Relaxed structures: Ga3AlPSb3

In Ga3AlPSb3, every Ga atom was replaced by B or In. Each began in the structure of Ga3AlPSb3, and the atoms and the lattice relaxed within its symmetry.

Ga3AlPSb3 (R3m), relaxed in r2SCAN+D3(BJ)-ATM (our DFT code):
{"group": "R3m", "cell": {"a": 4.217, "c": 41.244}, "sites": [["Al", "3a", 0, 0, 0.4948], ["Ga", "3a", 0, 0, 0.0015], ["Ga", "3a", 0, 0, 0.2485], ["Ga", "3a", 0, 0, 0.7547], ["P", "3a", 0, 0, 0.4375], ["Sb", "3a", 0, 0, 0.1847], ["Sb", "3a", 0, 0, 0.6906], ["Sb", "3a", 0, 0, 0.9377]]}

Ga3AlPSb3 (R3m), relaxed in mBEEF (VASP):
{"group": "R3m", "cell": {"a": 4.238, "c": 41.343}, "sites": [["Al", "3a", 0, 0, 0.5051], ["Ga", "3a", 0, 0, 0.245], ["Ga", "3a", 0, 0, 0.7513], ["Ga", "3a", 0, 0, 0.9988], ["P", "3a", 0, 0, 0.5622], ["Sb", "3a", 0, 0, 0.0626], ["Sb", "3a", 0, 0, 0.3096], ["Sb", "3a", 0, 0, 0.8154]]}

Ga3AlPSb3 (R3m), relaxed in HSE06 (our DFT code):
{"group": "R3m", "cell": {"a": 4.236, "c": 41.431}, "sites": [["Al", "3a", 0, 0, 0.5051], ["Ga", "3a", 0, 0, 0.2453], ["Ga", "3a", 0, 0, 0.7516], ["Ga", "3a", 0, 0, 0.9985], ["P", "3a", 0, 0, 0.5623], ["Sb", "3a", 0, 0, 0.0624], ["Sb", "3a", 0, 0, 0.3094], ["Sb", "3a", 0, 0, 0.8154]]}

B3AlPSb3 (R3m), relaxed in PBEsol (our DFT code):
{"group": "R3m", "cell": {"a": 3.671, "c": 37.843}, "sites": [["Al", "3a", 0, 0, 0.4915], ["B", "3a", 0, 0, 0.0013], ["B", "3a", 0, 0, 0.2549], ["B", "3a", 0, 0, 0.7483], ["P", "3a", 0, 0, 0.4294], ["Sb", "3a", 0, 0, 0.1952], ["Sb", "3a", 0, 0, 0.688], ["Sb", "3a", 0, 0, 0.9415]]}

B3AlPSb3 (R3m), relaxed in r2SCAN+D3(BJ)-ATM (our DFT code):
{"group": "R3m", "cell": {"a": 3.707, "c": 37.583}, "sites": [["Al", "3a", 0, 0, 0.5076], ["B", "3a", 0, 0, 0.2515], ["B", "3a", 0, 0, 0.7455], ["B", "3a", 0, 0, 0.9987], ["P", "3a", 0, 0, 0.5699], ["Sb", "3a", 0, 0, 0.059], ["Sb", "3a", 0, 0, 0.3121], ["Sb", "3a", 0, 0, 0.8057]]}

B3AlPSb3 (R3m), relaxed in HSE06 (our DFT code):
{"group": "R3m", "cell": {"a": 3.702, "c": 37.594}, "sites": [["Al", "3a", 0, 0, 0.5075], ["B", "3a", 0, 0, 0.2516], ["B", "3a", 0, 0, 0.7454], ["B", "3a", 0, 0, 0.9987], ["P", "3a", 0, 0, 0.57], ["Sb", "3a", 0, 0, 0.059], ["Sb", "3a", 0, 0, 0.3122], ["Sb", "3a", 0, 0, 0.8055]]}

In3AlPSb3 (R3m), relaxed in r2SCAN (our DFT code):
{"group": "R3m", "cell": {"a": 4.455, "c": 43.624}, "sites": [["Al", "3a", 0, 0, 0.4949], ["In", "3a", 0, 0, 0.0014], ["In", "3a", 0, 0, 0.2459], ["In", "3a", 0, 0, 0.7571], ["P", "3a", 0, 0, 0.4407], ["Sb", "3a", 0, 0, 0.1811], ["Sb", "3a", 0, 0, 0.6921], ["Sb", "3a", 0, 0, 0.9368]]}

In3AlPSb3 (R3m), relaxed in PBEsol (our DFT code):
{"group": "R3m", "cell": {"a": 4.433, "c": 43.399}, "sites": [["Al", "3a", 0, 0, 0.5051], ["In", "3a", 0, 0, 0.2427], ["In", "3a", 0, 0, 0.7542], ["In", "3a", 0, 0, 0.9986], ["P", "3a", 0, 0, 0.5596], ["Sb", "3a", 0, 0, 0.0631], ["Sb", "3a", 0, 0, 0.3078], ["Sb", "3a", 0, 0, 0.8189]]}

In3AlPSb3 (R3m), relaxed in r2SCAN+D3(BJ)-ATM (our DFT code):
{"group": "R3m", "cell": {"a": 4.436, "c": 43.452}, "sites": [["Al", "3a", 0, 0, 0.4949], ["In", "3a", 0, 0, 0.0014], ["In", "3a", 0, 0, 0.2459], ["In", "3a", 0, 0, 0.7571], ["P", "3a", 0, 0, 0.4406], ["Sb", "3a", 0, 0, 0.1811], ["Sb", "3a", 0, 0, 0.6922], ["Sb", "3a", 0, 0, 0.9368]]}

In3AlPSb3 (R3m), relaxed in mBEEF (VASP):
{"group": "R3m", "cell": {"a": 4.45, "c": 43.582}, "sites": [["Al", "3a", 0, 0, 0.495], ["In", "3a", 0, 0, 0.0012], ["In", "3a", 0, 0, 0.2462], ["In", "3a", 0, 0, 0.7567], ["P", "3a", 0, 0, 0.4408], ["Sb", "3a", 0, 0, 0.1814], ["Sb", "3a", 0, 0, 0.6918], ["Sb", "3a", 0, 0, 0.9368]]}

In3AlPSb3 (R3m), relaxed in HSE06 (our DFT code):
{"group": "R3m", "cell": {"a": 4.449, "c": 43.559}, "sites": [["Al", "3a", 0, 0, 0.4949], ["In", "3a", 0, 0, 0.0014], ["In", "3a", 0, 0, 0.246], ["In", "3a", 0, 0, 0.757], ["P", "3a", 0, 0, 0.4406], ["Sb", "3a", 0, 0, 0.1811], ["Sb", "3a", 0, 0, 0.6921], ["Sb", "3a", 0, 0, 0.9368]]}

In3AlPSb3 (R3m), held on the lattice of Ga3AlPSb3, relaxed in r2SCAN (our DFT code):
{"group": "R3m", "cell": {"a": 4.235, "c": 41.405}, "sites": [["Al", "3a", 0, 0, 0.5049], ["In", "3a", 0, 0, 0.2421], ["In", "3a", 0, 0, 0.7547], ["In", "3a", 0, 0, 0.9987], ["P", "3a", 0, 0, 0.56], ["Sb", "3a", 0, 0, 0.063], ["Sb", "3a", 0, 0, 0.3071], ["Sb", "3a", 0, 0, 0.8194]]}

In3AlPSb3 (R3m), held on the lattice of Ga3AlPSb3, relaxed in PBEsol (our DFT code):
{"group": "R3m", "cell": {"a": 4.219, "c": 41.281}, "sites": [["Al", "3a", 0, 0, 0.5051], ["In", "3a", 0, 0, 0.2418], ["In", "3a", 0, 0, 0.7548], ["In", "3a", 0, 0, 0.9986], ["P", "3a", 0, 0, 0.5603], ["Sb", "3a", 0, 0, 0.063], ["Sb", "3a", 0, 0, 0.3068], ["Sb", "3a", 0, 0, 0.8195]]}

In3AlPSb3 (R3m), held on the lattice of Ga3AlPSb3, relaxed in r2SCAN+D3(BJ)-ATM (our DFT code):
{"group": "R3m", "cell": {"a": 4.217, "c": 41.245}, "sites": [["Al", "3a", 0, 0, 0.495], ["In", "3a", 0, 0, 0.0013], ["In", "3a", 0, 0, 0.2452], ["In", "3a", 0, 0, 0.758], ["P", "3a", 0, 0, 0.4399], ["Sb", "3a", 0, 0, 0.1805], ["Sb", "3a", 0, 0, 0.693], ["Sb", "3a", 0, 0, 0.937]]}

In3AlPSb3 (R3m), held on the lattice of Ga3AlPSb3, relaxed in HSE06 (our DFT code):
{"group": "R3m", "cell": {"a": 4.236, "c": 41.431}, "sites": [["Al", "3a", 0, 0, 0.5049], ["In", "3a", 0, 0, 0.2422], ["In", "3a", 0, 0, 0.7546], ["In", "3a", 0, 0, 0.9987], ["P", "3a", 0, 0, 0.56], ["Sb", "3a", 0, 0, 0.063], ["Sb", "3a", 0, 0, 0.3071], ["Sb", "3a", 0, 0, 0.8194]]}
